Relaxed structures: ZnO

In ZnO, every Zn atom was replaced by Mg, Cu or Cd. Each began in the structure of ZnO, and the atoms and the lattice relaxed within its symmetry.

ZnO (P42/mnm), relaxed in r2SCAN+D3(BJ)-ATM:
{"group": "P4_2/mnm", "cell": {"a": 5.495, "c": 3.248}, "sites": [["O", "4f", 0.1828, 0.8172, 0.5], ["Zn", "4g", 0.182, 0.182, 0.5]]}

MgO (P42/mnm), relaxed in r2SCAN+D3(BJ)-ATM:
{"group": "P4_2/mnm", "cell": {"a": 5.476, "c": 3.263}, "sites": [["Mg", "4g", 0.1792, 0.1792, 0.5], ["O", "4f", 0.184, 0.816, 0.5]]}

CuO (P42/mnm), unstable to distortion according to a learned potential, relaxed in r2SCAN:
{"group": "P4_2/mnm", "cell": {"a": 5.589, "c": 2.999}, "sites": [["Cu", "4g", 0.1781, 0.1781, 0.5], ["O", "4f", 0.174, 0.826, 0.5]]}

CuO (P42/mnm), unstable to distortion according to a learned potential, relaxed in r2SCAN+D3(BJ)-ATM:
{"group": "P4_2/mnm", "cell": {"a": 5.575, "c": 2.991}, "sites": [["Cu", "4g", 0.1781, 0.1781, 0.5], ["O", "4f", 0.174, 0.826, 0.5]]}

CdO (P42/mnm), relaxed in r2SCAN:
{"group": "P4_2/mnm", "cell": {"a": 6.089, "c": 3.663}, "sites": [["Cd", "4g", 0.1868, 0.1868, 0.5], ["O", "4f", 0.1795, 0.8205, 0.5]]}

CdO (P42/mnm), relaxed in PBEsol:
{"group": "P4_2/mnm", "cell": {"a": 6.094, "c": 3.623}, "sites": [["Cd", "4g", 0.1865, 0.1865, 0.5], ["O", "4f", 0.1778, 0.8222, 0.5]]}

CdO (P42/mnm), relaxed in r2SCAN+D3(BJ)-ATM:
{"group": "P4_2/mnm", "cell": {"a": 6.045, "c": 3.68}, "sites": [["Cd", "4g", 0.1879, 0.1879, 0.5], ["O", "4f", 0.1805, 0.8195, 0.5]]}

MgO (P42/mnm), held on the lattice of ZnO, relaxed in r2SCAN:
{"group": "P4_2/mnm", "cell": {"a": 5.513, "c": 3.249}, "sites": [["Mg", "4g", 0.1786, 0.1786, 0.5], ["O", "4f", 0.1831, 0.8169, 0.5]]}

MgO (P42/mnm), held on the lattice of ZnO, relaxed in r2SCAN+D3(BJ)-ATM:
{"group": "P4_2/mnm", "cell": {"a": 5.495, "c": 3.247}, "sites": [["Mg", "4g", 0.1788, 0.1788, 0.5], ["O", "4f", 0.1834, 0.8166, 0.5]]}
